Relaxed structures: HgS

The crystal structure of HgS was changed from P63mc (form 1) to zinc blende, rocksalt, P63mc (form 2) or wurtzite. The composition was held, and the atoms and the lattice relaxed within each structure's symmetry.

HgS (P63mc), started as P63mc (form 1), relaxed in LDA (SIESTA):
{"group": "P6_3mc", "cell": {"a": 4.12, "c": 13.189}, "sites": [["Hg", "2a", 0, 0, 0.4981], ["Hg", "2b", "1/3", "2/3", 0.2481], ["S", "2a", 0, 0, 0.1893], ["S", "2b", "1/3", "2/3", 0.4395]]}
